Relaxed structures: Bi4S3Se3

In Bi4S3Se3, one Bi atom in 16 (site 7 of 8) was replaced by Si, In or Pb. All runs used one cell of 40 atoms, in which the atoms and the lattice relaxed.

Si substituting for Bi (site 7 of 8) in Bi4S3Se3 (Pm), 1 in 16, relaxed in rVV10:
40
Lattice="0 -8.3093 0 11.277 0 -0.2375 -0.2643 4.1546 11.9891" pbc="T T T"
Bi 9.451 -4.155 -0.009
Bi 9.321 0 0.09
S 4.085 -4.155 0.539
S 4.08 0 0.485
S 10.718 -6.21 1.254
S 10.718 -2.099 1.254
Bi 5.949 -6.234 1.774
Bi 5.949 -2.075 1.774
Se 7.79 -4.155 2.499
Se 7.833 0 2.527
S 2.348 -6.321 3.344
S 2.348 -1.988 3.344
Bi 0.598 0 3.845
Bi 0.376 -4.155 3.99
S 4.941 -4.155 4.543
S 5.504 0 4.827
Se 9.731 -6.154 4.898
Se 9.731 -2.155 4.898
Bi 7.637 -4.155 5.613
Bi 3.637 -6.216 5.765
Bi 3.637 -2.093 5.765
Se 1.44 0 6.546
Se 1.555 -4.155 6.573
Si 6.546 0 6.761
Bi 10.672 -2.098 7.522
Bi 10.672 2.098 7.522
S 6.03 -1.909 7.555
S 6.03 1.909 7.555
Se 8.717 0 7.902
Se 8.783 -4.155 8.278
S 3.097 -2.074 9.417
S 3.097 2.074 9.417
Bi 4.835 -4.155 10.043
Bi 4.819 0 10.047
Se 0.295 -4.155 10.447
Se 0.23 0 10.376
Se 6.852 -2.078 11.232
Se 6.852 2.078 11.232
Bi 1.675 -2.088 11.795
Bi 1.675 2.088 11.795

In substituting for Bi (site 7 of 8) in Bi4S3Se3 (Pm), 1 in 16, relaxed in rVV10:
40
Lattice="0 -8.2653 0 11.3815 0 -0.0921 -0.0996 4.1327 11.8478" pbc="T T T"
Bi 9.531 -4.133 0.103
Bi 9.471 0 0.125
S 4.238 -4.133 0.56
S 4.211 0 0.552
S 10.821 -6.183 1.359
S 10.821 -2.083 1.359
Bi 6.109 -6.21 1.822
Bi 6.109 -2.055 1.822
Se 7.956 -4.133 2.585
Se 7.984 0 2.583
S 2.214 -6.229 3.31
S 2.214 -2.036 3.31
Bi 0.458 0 3.942
Bi 0.299 -4.133 3.988
S 5.003 -4.133 4.346
S 5.286 0 4.537
Se 9.785 -6.204 5.113
Se 9.785 -2.061 5.113
Bi 3.699 -6.167 5.618
Bi 3.699 -2.098 5.618
Bi 7.492 -4.133 5.982
In 7.078 0 6.441
Se 1.549 -4.133 6.527
Se 1.539 0 6.531
S 6.118 -2.207 7.367
S 6.118 2.207 7.367
Bi 10.899 -2.074 7.655
Bi 10.899 2.074 7.655
Se 9.006 0 8.341
Se 9.035 -4.133 8.451
S 3.348 -2.057 9.356
S 3.348 2.057 9.356
Bi 5.115 -4.133 9.918
Bi 5.08 0 9.952
Se 0.549 0 10.328
Se 0.583 -4.133 10.364
Se 7.145 -2.073 11.122
Se 7.145 2.073 11.122
Bi 1.95 -2.074 11.758
Bi 1.95 2.074 11.758

Pb substituting for Bi (site 7 of 8) in Bi4S3Se3 (Pm), 1 in 16, relaxed in rVV10:
40
Lattice="0 -8.2593 0 11.4345 0 -0.0249 -0.0264 4.1297 11.7855" pbc="T T T"
Bi 9.548 -4.13 0.182
Bi 9.565 0 0.175
S 4.267 -4.13 0.567
S 4.255 0 0.553
S 10.876 -6.199 1.424
S 10.876 -2.06 1.424
Bi 6.101 -6.202 1.856
Bi 6.101 -2.057 1.856
Se 7.971 -4.13 2.63
Se 7.98 0 2.618
S 2.237 -6.196 3.319
S 2.237 -2.063 3.319
Bi 0.444 -4.13 3.977
Bi 0.447 0 3.968
S 5.047 -4.13 4.365
S 5.017 0 4.357
Se 9.891 -6.184 5.163
Se 9.891 -2.076 5.163
Bi 3.755 -6.192 5.657
Bi 3.755 -2.067 5.657
Bi 7.446 -4.13 6.049
Pb 7.515 0 5.963
Se 1.575 -4.13 6.542
Se 1.565 0 6.539
S 6.181 -2.152 7.336
S 6.181 2.152 7.336
Bi 10.953 -2.061 7.73
Bi 10.953 2.061 7.73
Se 9.093 -4.13 8.508
Se 9.115 0 8.553
S 3.446 -2.051 9.323
S 3.446 2.051 9.323
Bi 5.223 -4.13 9.835
Bi 5.225 0 9.888
Se 0.684 -4.13 10.306
Se 0.679 0 10.304
Se 7.255 -2.07 11.109
Se 7.255 2.07 11.109
Bi 2.055 -2.073 11.749
Bi 2.055 2.073 11.749
